Relaxed structures: HfWN2

Films of HfWN2 with (10-10) faces were cut to different thicknesses. Each has the bulk's composition, and bare surfaces. The in-plane lattice was held at the bulk's, and all atoms relaxed.

The (10-10) surface of HfWN2 (P-3m1), 5.0 Å film, relaxed in PBEsol (Quantum ESPRESSO):
8
Lattice="5.8403 0.0002 0 -0.0001 2.909 0 0 0 17.1964" pbc="T T F"
N 2.34 0.754 6.828
N 5.097 0.754 7.36
Hf 0.841 2.208 7.492
W 3.627 2.208 7.512
W 2.21 0.754 9.684
Hf 4.995 0.754 9.704
N 0.739 2.208 9.836
N 3.496 2.208 10.368

The (10-10) surface of HfWN2 (P-3m1), 7.6 Å film, relaxed in PBEsol (Quantum ESPRESSO):
12
Lattice="5.8403 0.0002 0 -0.0001 2.909 0 0 0 19.7145" pbc="T T F"
N 3.513 0.754 6.657
Hf 5.049 2.208 7.001
N 0.791 0.753 7.26
W 2.283 2.208 7.584
N 4.235 2.208 8.908
W 2.918 0.754 9.857
Hf 5.838 0.754 9.857
N 1.601 2.208 10.807
W 3.553 2.208 12.13
N 5.045 0.754 12.454
Hf 0.788 2.208 12.714
N 2.323 0.754 13.057

The (10-10) surface of HfWN2 (P-3m1), 10.1 Å film, relaxed in PBEsol (Quantum ESPRESSO):
16
Lattice="5.8403 0.0002 0 -0.0001 2.909 0 0 0 22.2326" pbc="T T F"
N 2.914 0.753 6.903
N 0.165 0.753 7.228
Hf 4.455 2.208 7.165
W 1.591 2.208 7.563
N 4.265 2.208 9.207
Hf 0.008 0.753 9.643
W 2.886 0.753 10.003
N 1.412 2.208 10.717
N 4.425 0.754 11.516
W 2.95 2.208 12.229
Hf 5.828 2.208 12.589
N 1.571 0.753 13.026
W 4.245 0.754 14.669
N 5.671 2.208 15.004
Hf 1.381 0.753 15.068
N 2.922 2.208 15.33
